In2BNSb2 (Cm)

In2BNSb2 was built from Ga2BNP2 (Cm; itself made from GaP by substitution) by replacing Ga by In, then replacing P by Sb.

How was it computed?
r2SCAN: meta-GGA DFT (our DFT code), gave the structure
HSE06: hybrid DFT (our DFT code), relaxed for itself
PBEsol: plane-wave DFT (our DFT code), relaxed for itself
PET-OMat-S: machine-learned potential, relaxed for itself

Computing times, on virtual CPUs of a shared AMD EPYC server
Method | k-points | One run
r2SCAN (our DFT code) | 11×8×11 | 3.6 min on 1 CPU
PBEsol (our DFT code) | 11×8×11 | 2.4 min on 1 CPU
SCAN+rVV10 (VASP) | 11×8×11 | not given
r2SCAN+SOC (our DFT code) | 11×8×11 | 2.2 min on 4 CPUs
HSE06 (our DFT code) | 9×7×9 | 76 s on 8 CPUs
PET-OMat-S | n/a | under 1 s on 1 CPU
One run is the wall time to compute the 6-atom cell from scratch, at fixed geometry with those k-points, plus any analysis of its bands, orbitals and charges, which differs between methods.

HSE06 tends to make a metal's bands too wide and its moments too large, so a GGA is often nearer to measurement. The density of states is a broadened average over interpolated bands, and can be 20% or more from the value at the Fermi level itself.

Where are the atoms?
Monoclinic, Cm (No. 8), with a = 12.878 Å, b = 3.889 Å, c = 5.769 Å, β = 113.7°
B 2a (0.9594, 0, 0.011)
N 2a (0.8595, 0, 0.073)
Sb 2a (0.4897, 0, 0.804), 2a (0.1462, 0, 0.354)
In 2a (0.6953, 0, 0.736), 2a (0.3498, 0, 0.273)

What does the calculation predict?
Formation energy (eV/atom): r2SCAN gives 0.078, HSE06 gives 0.146, PBEsol gives 0.139, PET-OMat-S gives 0.135
Volume per atom (Å³): r2SCAN gives 22.04, HSE06 gives 21.73, PBEsol gives 21.58, PET-OMat-S gives 22.50
Bulk modulus (GPa): PBEsol gives 67, PET-OMat-S gives 58
Density of states at E_F (states/eV per atom): r2SCAN gives 0.16, HSE06 gives 0.14, PBEsol gives 0.22
Highest phonon at Γ (cm⁻¹): r2SCAN gives 962, PBEsol gives 966, PET-OMat-S gives 948

It has no band gap in r2SCAN. It has none in HSE06 either.

What is known of its stability?
At 0 K, r2SCAN finds no imaginary vibration at the zone centre. In r2SCAN it is unstable against its elements.